Relaxed structures: HfO2

In HfO2, every Hf atom was replaced by Ti, Zr, Sn or Ir. Each began in the structure of HfO2, and the atoms and the lattice relaxed within its symmetry.

HfO2 (Fm-3m), unstable to distortion according to a learned potential, relaxed in PBE (VASP):
{"group": "Fm-3m", "cell": {"a": 5.072}, "sites": [["Hf", "4a", 0, 0, 0], ["O", "8c", 0.25, 0.25, 0.25]]}

HfO2 (Fm-3m), unstable to distortion according to a learned potential, relaxed in PBEsol (CP2K):
{"group": "Fm-3m", "cell": {"a": 5.006}, "sites": [["Hf", "4a", 0, 0, 0], ["O", "8c", 0.25, 0.25, 0.25]]}

SnO2 (Fm-3m), unstable to distortion according to a learned potential, relaxed in PBE (VASP):
{"group": "Fm-3m", "cell": {"a": 5.148}, "sites": [["O", "8c", 0.25, 0.25, 0.25], ["Sn", "4a", 0, 0, 0]]}

SnO2 (Fm-3m), unstable to distortion according to a learned potential, relaxed in PBEsol (CP2K):
{"group": "Fm-3m", "cell": {"a": 5.182}, "sites": [["O", "8c", 0.25, 0.25, 0.25], ["Sn", "4a", 0, 0, 0]]}

IrO2 (Fm-3m), unstable to distortion according to a learned potential, relaxed in PBE (VASP) (doubtful):
{"group": "Fm-3m", "cell": {"a": 4.961}, "sites": [["Ir", "4a", 0, 0, 0], ["O", "8c", 0.25, 0.25, 0.25]]}

IrO2 (Fm-3m), unstable to distortion according to a learned potential, relaxed in LDA (Quantum ESPRESSO):
{"group": "Fm-3m", "cell": {"a": 4.864}, "sites": [["Ir", "4a", 0, 0, 0], ["O", "8c", 0.25, 0.25, 0.25]]}

IrO2 (Fm-3m), unstable to distortion according to a learned potential, relaxed in r2SCAN (VASP):
{"group": "Fm-3m", "cell": {"a": 4.926}, "sites": [["Ir", "4a", 0, 0, 0], ["O", "8c", 0.25, 0.25, 0.25]]}

IrO2 (Fm-3m), held on the lattice of HfO2, spin-polarized, relaxed in PBE (VASP):
{"group": "Fm-3m", "cell": {"a": 5.072}, "sites": [["Ir", "4a", 0, 0, 0], ["O", "8c", 0.25, 0.25, 0.25]]}

IrO2 (Fm-3m), held on the lattice of HfO2, spin-polarized, relaxed in LDA (Quantum ESPRESSO):
{"group": "Fm-3m", "cell": {"a": 4.991}, "sites": [["Ir", "4a", 0, 0, 0], ["O", "8c", 0.25, 0.25, 0.25]]}

IrO2 (Fm-3m), held on the lattice of HfO2, spin-polarized, relaxed in PBEsol (CP2K):
{"group": "Fm-3m", "cell": {"a": 5.006}, "sites": [["Ir", "4a", 0, 0, 0], ["O", "8c", 0.25, 0.25, 0.25]]}
